Relaxed structures: TaSiAs

Films of TaSiAs with (100) faces were cut to different thicknesses. Each has the bulk's composition, and bare surfaces. The in-plane lattice was held at the bulk's, and all atoms relaxed.

The (100) surface of TaSiAs (P4/nmm), 5.2 Å film, relaxed in r2SCAN (VASP):
9
Lattice="3.5024 0 0 0 7.8798 0 0 0 16.4797" pbc="T T F"
Si 0 0.109 6.495
As 1.751 4.701 6.519
Ta 1.751 2.014 6.636
Si 1.751 0.001 8.24
As 0 3.107 8.24
Ta 0 5.82 8.24
Ta 1.751 2.014 9.844
Si 0 0.109 9.985
As 1.751 4.701 9.961

The (100) surface of TaSiAs (P4/nmm), 7.0 Å film, relaxed in r2SCAN (VASP):
12
Lattice="3.5024 0 0 0 7.8798 0 0 0 18.2195" pbc="T T F"
Si 0 0.107 6.499
As 1.751 4.695 6.548
Ta 1.751 2.021 6.66
Si 1.751 0.002 8.212
As 0 3.104 8.221
Ta 0 5.85 8.19
Ta 1.751 2.03 10.029
As 1.751 4.776 9.998
Si 0 7.878 10.008
Ta 0 5.859 11.559
As 0 3.185 11.671
Si 1.751 7.773 11.72

The (100) surface of TaSiAs (P4/nmm), 8.7 Å film, relaxed in r2SCAN (VASP):
15
Lattice="3.5024 0 0 0 7.8798 0 0 0 19.9593" pbc="T T F"
Si 0 0.089 6.467
As 1.751 4.699 6.542
Ta 1.751 2.012 6.675
As 0 3.102 8.214
Ta 0 5.847 8.208
Si 1.751 7.879 8.192
Si 0 0.012 9.98
Ta 1.751 2.003 9.98
As 1.751 4.826 9.98
As 0 3.102 11.746
Ta 0 5.847 11.751
Si 1.751 7.879 11.767
Ta 1.751 2.012 13.284
As 1.751 4.699 13.418
Si 0 0.089 13.493

The (100) surface of TaSiAs (P4/nmm), 10.4 Å film, relaxed in r2SCAN (VASP):
18
Lattice="3.5024 0 0 0 7.8798 0 0 0 21.6991" pbc="T T F"
Si 0 0.096 6.476
As 1.751 4.69 6.565
Ta 1.751 2.009 6.677
As 0 3.111 8.214
Ta 0 5.853 8.215
Si 1.751 7.874 8.19
Si 0 0.006 9.965
Ta 1.751 2 9.989
As 1.751 4.808 9.979
As 0 3.071 11.72
Ta 0 5.88 11.71
Si 1.751 7.874 11.734
Si 0 0.006 13.51
Ta 1.751 2.027 13.484
As 1.751 4.768 13.485
Ta 0 5.871 15.022
As 0 3.19 15.134
Si 1.751 7.783 15.223

The (100) surface of TaSiAs (P4/nmm), 10.4 Å film, relaxed in PBEsol (VASP):
18
Lattice="3.4795 0 0 0 7.8539 0 0 0 21.6991" pbc="T T F"
Si 0 0.078 6.481
As 1.74 4.671 6.594
Ta 1.74 2.002 6.69
As 0 3.108 8.234
Ta 0 5.835 8.241
Si 1.74 7.844 8.202
Si 0 0.004 9.969
Ta 1.74 1.994 9.993
As 1.74 4.78 9.988
As 0 3.074 11.712
Ta 0 5.86 11.706
Si 1.74 7.85 11.73
Si 0 0.01 13.497
Ta 1.74 2.019 13.458
As 1.74 4.746 13.466
Ta 0 5.852 15.009
As 0 3.182 15.105
Si 1.74 7.776 15.218
